Relaxed structures: W2MoSe2Te4

One point defect at a time was put into W2MoSe2Te4: Te-on-Se antisite (site 1 of 2); Mo vacancy; Te vacancy (site 1 of 4). The perfect cell has 36 atoms. Its lattice was held, and the atoms relaxed.

W2MoSe2Te4 (P3m1), relaxed in r2SCAN+rVV10 (VASP):
{"group": "P3m1", "cell": {"a": 3.457, "c": 21.526}, "sites": [["Mo", "1b", "1/3", "2/3", 0.6668], ["Se", "1b", "1/3", "2/3", 0.2745], ["Se", "1b", "1/3", "2/3", 0.4247], ["Te", "1a", 0, 0, 0.5817], ["Te", "1a", 0, 0, 0.7518], ["Te", "1b", "1/3", "2/3", 0.0868], ["Te", "1b", "1/3", "2/3", 0.9162], ["W", "1a", 0, 0, 0.0015], ["W", "1a", 0, 0, 0.3496]]}

W2MoSe2Te4 (P3m1), relaxed in rev-vdW-DF2 (VASP):
{"group": "P3m1", "cell": {"a": 3.451, "c": 21.348}, "sites": [["Mo", "1b", "1/3", "2/3", 0.333], ["Se", "1b", "1/3", "2/3", 0.5733], ["Se", "1b", "1/3", "2/3", 0.7266], ["Te", "1a", 0, 0, 0.2465], ["Te", "1a", 0, 0, 0.4195], ["Te", "1b", "1/3", "2/3", 0.0862], ["Te", "1b", "1/3", "2/3", 0.9122], ["W", "1a", 0, 0, 0.65], ["W", "1a", 0, 0, 0.9992]]}

A neutral Te-on-Se antisite (site 1 of 2) in W2MoSe2Te4 (P3m1), 36-atom cell, relaxed in r2SCAN+rVV10 (VASP):
{"group": "P3m1", "cell": {"a": 6.913, "c": 21.526}, "sites": [["Mo", "1a", 0, 0, 0.667], ["Mo", "3d", 0.5001, 0.0001, 0.667], ["Se", "1a", 0, 0, 0.4252], ["Se", "3d", 0.0001, 0.5001, 0.2768], ["Se", "3d", 0.0014, 0.5007, 0.4276], ["Te", "1a", 0, 0, 0.0841], ["Te", "1a", 0, 0, 0.267], ["Te", "1a", 0, 0, 0.9147], ["Te", "1b", "1/3", "2/3", 0.5821], ["Te", "1b", "1/3", "2/3", 0.7519], ["Te", "3d", 0.0003, 0.5002, 0.9144], ["Te", "3d", 0.3332, 0.1666, 0.582], ["Te", "3d", 0.3333, "1/6", 0.752], ["Te", "3d", 0.5, 0, 0.0853], ["W", "1b", "1/3", "2/3", 0.3519], ["W", "1b", "1/3", "2/3", 0.9999], ["W", "3d", 0.3346, 0.1673, 0.9997], ["W", "3d", 0.339, 0.1695, 0.3521]]}

A neutral Te-on-Se antisite (site 1 of 2) in W2MoSe2Te4 (P3m1), 36-atom cell, relaxed in rev-vdW-DF2 (VASP):
{"group": "P3m1", "cell": {"a": 6.902, "c": 21.348}, "sites": [["Mo", "1a", 0, 0, 0.6673], ["Mo", "3d", 0.5001, 0.0001, 0.6673], ["Se", "1a", 0, 0, 0.4273], ["Se", "3d", 0.0001, 0.5, 0.2758], ["Se", "3d", 0.0014, 0.5007, 0.4296], ["Te", "1a", 0, 0, 0.0849], ["Te", "1a", 0, 0, 0.266], ["Te", "1a", 0, 0, 0.9123], ["Te", "1b", "1/3", "2/3", 0.5809], ["Te", "1b", "1/3", "2/3", 0.7537], ["Te", "3d", 0.0003, 0.5002, 0.9119], ["Te", "3d", 0.3332, 0.1666, 0.5808], ["Te", "3d", 0.3333, 0.1667, 0.7538], ["Te", "3d", 0.5, 0, 0.0862], ["W", "1b", "1/3", "2/3", 0.3523], ["W", "1b", "1/3", "2/3", 0.9992], ["W", "3d", 0.3348, 0.1674, 0.9989], ["W", "3d", 0.3388, 0.1694, 0.3526]]}

A neutral Mo vacancy in W2MoSe2Te4 (P3m1), 36-atom cell, relaxed in r2SCAN+rVV10 (VASP):
{"group": "P3m1", "cell": {"a": 6.913, "c": 21.526}, "sites": [["Mo", "3d", 0.0174, 0.5087, 0.6668], ["Se", "1a", 0, 0, 0.2742], ["Se", "1a", 0, 0, 0.4244], ["Se", "3d", 0.0001, 0.5, 0.2742], ["Se", "3d", 0.5002, 0.0004, 0.4245], ["Te", "1a", 0, 0, 0.0871], ["Te", "1a", 0, 0, 0.9163], ["Te", "1b", "1/3", "2/3", 0.5781], ["Te", "1b", "1/3", "2/3", 0.7556], ["Te", "3d", 0.0001, 0.5, 0.087], ["Te", "3d", 0.3233, 0.1616, 0.749], ["Te", "3d", 0.324, 0.162, 0.5845], ["Te", "3d", 0.5002, 0.0004, 0.9164], ["W", "1b", "1/3", "2/3", 0.0017], ["W", "1b", "1/3", "2/3", 0.3493], ["W", "3d", 0.333, 0.1665, 0.0018], ["W", "3d", 0.3333, 0.1666, 0.3493]]}

A neutral Mo vacancy in W2MoSe2Te4 (P3m1), 36-atom cell, relaxed in rev-vdW-DF2 (VASP):
{"group": "P3m1", "cell": {"a": 6.902, "c": 21.348}, "sites": [["Mo", "3d", 0.0173, 0.5086, 0.6672], ["Se", "1a", 0, 0, 0.2733], ["Se", "1a", 0, 0, 0.4265], ["Se", "3d", 0.0001, 0.5001, 0.2733], ["Se", "3d", 0.5002, 0.0005, 0.4266], ["Te", "1a", 0, 0, 0.0879], ["Te", "1a", 0, 0, 0.9137], ["Te", "1b", "1/3", "2/3", 0.5769], ["Te", "1b", "1/3", "2/3", 0.7574], ["Te", "3d", 0.0001, 0.5, 0.0877], ["Te", "3d", 0.3225, 0.1612, 0.7505], ["Te", "3d", 0.3232, 0.1616, 0.5836], ["Te", "3d", 0.5003, 0.0005, 0.9138], ["W", "1b", "1/3", "2/3", 0.0008], ["W", "1b", "1/3", "2/3", 0.3499], ["W", "3d", 0.333, 0.1665, 0.0009], ["W", "3d", 0.3333, 0.1666, 0.3499]]}

A neutral Te vacancy (site 1 of 4) in W2MoSe2Te4 (P3m1), 36-atom cell, relaxed in r2SCAN+rVV10 (VASP):
{"group": "P3m1", "cell": {"a": 6.913, "c": 21.526}, "sites": [["Mo", "1c", "2/3", "1/3", 0.6656], ["Mo", "3d", 0.1571, 0.3141, 0.6663], ["Se", "1c", "2/3", "1/3", 0.2754], ["Se", "1c", "2/3", "1/3", 0.4256], ["Se", "3d", 0.1663, 0.3326, 0.4255], ["Se", "3d", 0.1668, 0.3337, 0.2752], ["Te", "1a", 0, 0, 0.7548], ["Te", "1c", "2/3", "1/3", 0.087], ["Te", "1c", "2/3", "1/3", 0.9162], ["Te", "3d", 0.0066, 0.5033, 0.7488], ["Te", "3d", 0.1666, 0.3333, 0.0869], ["Te", "3d", 0.1668, 0.3336, 0.9163], ["Te", "3d", 0.5, 0.0001, 0.5813], ["W", "1a", 0, 0, 0.0016], ["W", "1a", 0, 0, 0.3501], ["W", "3d", 0, 0.5, 0.3505], ["W", "3d", 0.5001, 0.0002, 0.0016]]}

A neutral Te vacancy (site 1 of 4) in W2MoSe2Te4 (P3m1), 36-atom cell, relaxed in rev-vdW-DF2 (VASP):
{"group": "P3m1", "cell": {"a": 6.902, "c": 21.348}, "sites": [["Mo", "1a", 0, 0, 0.6658], ["Mo", "3d", 0.02, 0.51, 0.6665], ["Se", "1a", 0, 0, 0.2741], ["Se", "1a", 0, 0, 0.4273], ["Se", "3d", 0.0009, 0.5004, 0.4272], ["Se", "3d", 0.5002, 0.0004, 0.2739], ["Te", "1a", 0, 0, 0.0881], ["Te", "1a", 0, 0, 0.9139], ["Te", "1b", "1/3", "2/3", 0.7569], ["Te", "3d", 0.0001, 0.5, 0.088], ["Te", "3d", 0.3335, 0.1667, 0.5802], ["Te", "3d", 0.3396, 0.1698, 0.7504], ["Te", "3d", 0.5002, 0.0004, 0.9141], ["W", "1b", "1/3", "2/3", 0.001], ["W", "1b", "1/3", "2/3", 0.3503], ["W", "3d", 0.333, 0.1665, 0.0011], ["W", "3d", 0.3334, 0.1667, 0.3506]]}
